Relaxed structures: La2AlRuO6

In La2AlRuO6, every O atom was replaced by S or Se. Each began in the structure of La2AlRuO6, and the atoms and the lattice relaxed within its symmetry.

La2AlRuO6 (P4/mmm), unstable to distortion according to a learned potential, relaxed in LDA (VASP):
{"group": "P4/mmm", "cell": {"a": 3.824, "c": 7.634}, "sites": [["Al", "1c", 0.5, 0.5, 0], ["La", "2g", 0, 0, 0.2469], ["O", "2e", 0, 0.5, 0.5], ["O", "2f", 0, 0.5, 0], ["O", "2h", 0.5, 0.5, 0.2395], ["Ru", "1d", 0.5, 0.5, 0.5]]}
